Relaxed structures: SnO

Sheets with different numbers of (010) layers were taken from layered SnO, stacked as in the bulk. Each sheet stands free in vacuum, and its atoms and in-plane lattice relaxed.

SnO (Pmn21), relaxed in LDA (VASP) (doubtful: it relaxed to a cell whose proportions differ from the given one's by over 8%):
{"group": "Pmn2_1", "cell": {"a": 3.301, "b": 5.718, "c": 3.61}, "sites": [["O", "2a", 0, 0.8794, 0.7069], ["Sn", "2a", 0, 0.2371, 0.5431]]}

A sheet of SnO (Pmn21), 1 layer, relaxed in LDA (VASP) (doubtful: it relaxed to a cell whose proportions differ from the given one's by over 8%):
4
Lattice="3.5308 0 0 0 3.3225 0 0 0 15.7059" pbc="T T F"
Sn 0.175 1.661 6.497
O 2.473 0 7.153
O 0.708 1.661 8.553
Sn 1.94 0 9.209

A sheet of SnO (Pmn21), 2 layers, relaxed in LDA (VASP):
8
Lattice="3.5596 0 0 0 3.314 0 0 0 21.5888" pbc="T T F"
Sn 0.17 1.657 6.56
O 2.502 0 7.218
O 0.724 1.657 8.611
Sn 1.944 0 9.273
Sn 0.164 1.657 12.315
O 2.503 0 12.978
O 0.722 1.657 14.371
Sn 1.95 0 15.029

A sheet of SnO (Pmn21), 4 layers, relaxed in r2SCAN+rVV10 (our DFT code) (doubtful):
16
Lattice="3.9867 0 0 0 3.3099 0 0 0 33.3547" pbc="T T F"
Sn 0.07 1.655 6.693
O 2.916 0 7.399
O 0.925 1.655 8.626
Sn 2.061 0 9.335
Sn 0.072 1.655 12.471
O 2.922 0 13.178
O 0.929 1.655 14.407
Sn 2.065 0 15.114
Sn 0.072 1.655 18.24
O 2.922 0 18.948
O 0.929 1.655 20.176
Sn 2.065 0 20.884
Sn 0.068 1.655 24.019
O 2.918 0 24.729
O 0.923 1.655 25.956
Sn 2.064 0 26.662

A sheet of SnO (Pmn21), 4 layers, relaxed in LDA (VASP):
16
Lattice="3.5807 0 0 0 3.3086 0 0 0 33.3547" pbc="T T F"
Sn 0.159 1.654 6.714
O 2.512 0 7.372
O 0.724 1.654 8.76
Sn 1.944 0 9.424
Sn 0.167 1.654 12.452
O 2.534 0 13.117
O 0.744 1.654 14.502
Sn 1.958 0 15.167
Sn 0.168 1.654 18.187
O 2.534 0 18.853
O 0.743 1.654 20.238
Sn 1.957 0 20.903
Sn 0.153 1.654 23.931
O 2.515 0 24.594
O 0.722 1.654 25.983
Sn 1.949 0 26.641
